Relaxed structures: Pt7Au2

Films of Pt7Au2 with (0001) faces were cut to different thicknesses. Each has the bulk's composition, and bare surfaces. Indices refer to the conventional cell of the ordered crystal (P-31m). On the cubic axes of the simpler crystal in which Pt and Au aren't told apart, (0001) is of the type {111}. The in-plane lattice was held at the bulk's, and all atoms relaxed.

The (0001) surface of Pt7Au2 (P-31m), 6.9 Å film, relaxed in r2SCAN (VASP):
9
Lattice="4.8629 0 0 -2.4315 4.2114 0 0 0 17.6083" pbc="T T F"
Pt 3.28 0 6.467
Pt 0.791 1.37 6.467
Pt -1.64 2.841 6.467
Pt 0 0 8.804
Au 2.431 1.404 8.804
Au 0 2.808 8.804
Pt 1.582 0 11.141
Pt -0.791 1.37 11.141
Pt 1.64 2.841 11.141

The (0001) surface of Pt7Au2 (P-31m), 6.9 Å film, relaxed in PBEsol (VASP):
9
Lattice="4.83 0 0 -2.415 4.1829 0 0 0 17.6083" pbc="T T F"
Pt 3.248 0 6.491
Pt 0.791 1.37 6.491
Pt -1.624 2.813 6.491
Pt 0 0 8.804
Au 2.415 1.394 8.804
Au 0 2.789 8.804
Pt 1.582 0 11.117
Pt -0.791 1.37 11.117
Pt 1.624 2.813 11.117

The (0001) surface of Pt7Au2 (P-31m), 13.7 Å film, relaxed in r2SCAN (VASP):
18
Lattice="4.8629 0 0 -2.4315 4.2114 0 0 0 24.4762" pbc="T T F"
Pt 3.278 0 6.436
Pt 0.793 1.373 6.436
Pt -1.639 2.839 6.436
Pt 0 0 8.808
Au 2.431 1.404 8.766
Au 0 2.808 8.766
Pt 1.618 0 11.101
Pt -0.809 1.401 11.101
Pt 1.623 2.81 11.101
Pt 3.245 0 13.375
Pt 0.809 1.401 13.375
Pt -1.623 2.81 13.375
Pt 0 0 15.668
Au 2.431 1.404 15.71
Au 0 2.808 15.71
Pt 1.585 0 18.04
Pt -0.793 1.373 18.04
Pt 1.639 2.839 18.04

The (0001) surface of Pt7Au2 (P-31m), 13.7 Å film, relaxed in PBEsol (VASP):
18
Lattice="4.83 0 0 -2.415 4.1829 0 0 0 24.4762" pbc="T T F"
Pt 3.247 0 6.495
Pt 0.792 1.371 6.495
Pt -1.623 2.812 6.495
Pt 0 0 8.83
Au 2.415 1.394 8.803
Au 0 2.789 8.803
Pt 1.605 0 11.111
Pt -0.803 1.39 11.111
Pt 1.612 2.793 11.111
Pt 3.225 0 13.365
Pt 0.803 1.39 13.365
Pt -1.612 2.793 13.365
Pt 0 0 15.647
Au 2.415 1.394 15.673
Au 0 2.789 15.673
Pt 1.583 0 17.981
Pt -0.792 1.371 17.981
Pt 1.623 2.812 17.981

The (0001) surface of Pt7Au2 (P-31m), 20.6 Å film, relaxed in r2SCAN (VASP):
27
Lattice="4.8629 0 0 -2.4315 4.2114 0 0 0 31.3442" pbc="T T F"
Pt 3.281 0 6.397
Pt 0.791 1.37 6.397
Pt -1.64 2.841 6.397
Au 2.431 1.404 8.73
Au 0 2.808 8.73
Pt 0 0 8.764
Pt 1.609 0 11.063
Pt -0.805 1.394 11.063
Pt 1.627 2.818 11.063
Pt 3.252 0 13.341
Pt 0.806 1.395 13.341
Pt -1.626 2.816 13.341
Pt 0 0 15.672
Au 2.431 1.404 15.672
Au 0 2.808 15.672
Pt 1.611 0 18.003
Pt -0.806 1.395 18.003
Pt 1.626 2.816 18.003
Pt 3.254 0 20.281
Pt 0.805 1.394 20.281
Pt -1.627 2.818 20.281
Pt 0 0 22.58
Au 2.431 1.404 22.614
Au 0 2.808 22.614
Pt 1.582 0 24.947
Pt -0.791 1.37 24.947
Pt 1.64 2.841 24.947

The (0001) surface of Pt7Au2 (P-31m), 20.6 Å film, relaxed in PBEsol (VASP):
27
Lattice="4.83 0 0 -2.415 4.1829 0 0 0 31.3442" pbc="T T F"
Pt 3.249 0 6.495
Pt 0.79 1.369 6.495
Pt -1.625 2.814 6.495
Pt 0 0 8.822
Au 2.415 1.394 8.803
Au 0 2.789 8.803
Pt 1.599 0 11.107
Pt -0.799 1.385 11.107
Pt 1.616 2.798 11.107
Pt 3.229 0 13.364
Pt 0.8 1.386 13.364
Pt -1.615 2.797 13.364
Pt 0 0 15.672
Au 2.415 1.394 15.672
Au 0 2.789 15.672
Pt 1.601 0 17.98
Pt -0.8 1.386 17.98
Pt 1.615 2.797 17.98
Pt 3.231 0 20.237
Pt 0.799 1.385 20.237
Pt -1.616 2.798 20.237
Pt 0 0 22.522
Au 2.415 1.394 22.541
Au 0 2.789 22.541
Pt 1.581 0 24.85
Pt -0.79 1.369 24.85
Pt 1.625 2.814 24.85
